Relaxed structures: HfFe6Ge6

Films of HfFe6Ge6 with (10-11) faces were cut to different thicknesses. Each has the bulk's composition, and bare surfaces. The in-plane lattice was held at the bulk's, and all atoms relaxed.

HfFe6Ge6 (P6/mmm), spin-polarized, not the ground state, relaxed in PBEsol:
{"group": "P6/mmm", "cell": {"a": 4.952, "c": 7.924}, "sites": [["Fe", "6i", 0, 0.5, 0.2488], ["Ge", "2c", "1/3", "2/3", 0], ["Ge", "2d", "1/3", "2/3", 0.5], ["Ge", "2e", 0, 0, 0.341], ["Hf", "1a", 0, 0, 0]]}

The (10-11) surface of HfFe6Ge6 (P6/mmm), 3.8 Å film, spin-polarized, not the ground state, relaxed in PBEsol:
13
Lattice="4.9518 0 0 -2.4759 9.0102 0 0 0 15.5726" pbc="T T F"
Ge 2.476 3.686 5.554
Fe 0 3.164 6.106
Ge 0 0.928 6.798
Fe 1.262 4.586 7.407
Fe 3.689 4.586 7.407
Ge 0 6.608 7.402
Hf 2.476 2.041 7.786
Ge 2.476 6.485 8.17
Fe -1.214 8.507 8.166
Fe 1.214 8.507 8.166
Ge 0 3.155 8.775
Fe 0 0.919 9.467
Ge 2.476 0.397 10.019

The (10-11) surface of HfFe6Ge6 (P6/mmm), 7.5 Å film, spin-polarized, not the ground state, relaxed in PBEsol:
26
Lattice="4.9518 0 0 -2.4759 9.0102 0 0 0 19.3442" pbc="T T F"
Ge 0 1.391 6.45
Ge 2.476 4.412 6.522
Fe 0 3.816 6.831
Ge 0 6.245 6.901
Fe -1.152 8.473 7.022
Fe 1.152 8.473 7.022
Hf 2.476 1.97 7.751
Ge 2.476 6.794 8.133
Fe -1.224 4.768 8.72
Fe 1.224 4.768 8.72
Fe 0 0.263 8.806
Ge 0 2.697 9.016
Ge 0 8.702 9.225
Ge 0 6.433 10.119
Ge 2.476 3.427 10.328
Fe 2.476 5.861 10.538
Fe 1.252 1.356 10.624
Fe 3.7 1.356 10.624
Ge 2.476 8.34 11.212
Hf 0 4.154 11.593
Fe -1.152 6.662 12.322
Fe 1.152 6.662 12.322
Ge 0 8.889 12.443
Fe 2.476 2.308 12.513
Ge 0 1.712 12.822
Ge 2.476 4.733 12.894

The (10-11) surface of HfFe6Ge6 (P6/mmm), 11.3 Å film, spin-polarized, not the ground state, relaxed in PBEsol:
39
Lattice="4.9518 0 0 -2.4759 9.0102 0 0 0 23.1158" pbc="T T F"
Ge 0 1.431 6.414
Ge 2.476 4.468 6.537
Fe 0 3.856 6.852
Ge 0 6.273 6.92
Fe -1.155 8.494 6.991
Fe 1.155 8.494 6.991
Hf 2.476 2.001 7.717
Ge 2.476 6.825 8.153
Fe -1.22 4.807 8.745
Fe 1.22 4.807 8.745
Fe 0 0.317 8.752
Ge 0 2.711 9.003
Ge 0 8.715 9.183
Ge 0 6.464 10.243
Ge 2.476 3.403 10.301
Fe 1.232 1.357 10.638
Fe 3.719 1.357 10.638
Fe 2.476 5.825 10.574
Ge 2.476 8.234 10.908
Hf 0 4.083 11.558
Ge 0 8.941 12.208
Fe 2.476 2.34 12.542
Fe -1.232 6.809 12.478
Fe 1.232 6.809 12.478
Ge 2.476 4.763 12.815
Ge 0 1.701 12.873
Ge 2.476 8.461 13.933
Ge 0 5.454 14.113
Fe 1.22 3.358 14.371
Fe 3.732 3.358 14.371
Fe 0 7.849 14.364
Ge 2.476 1.34 14.963
Hf 2.476 6.165 15.399
Fe -1.32 8.682 16.125
Fe 1.32 8.682 16.125
Ge 0 1.893 16.196
Fe 0 4.31 16.264
Ge 2.476 3.697 16.579
Ge 0 6.734 16.702
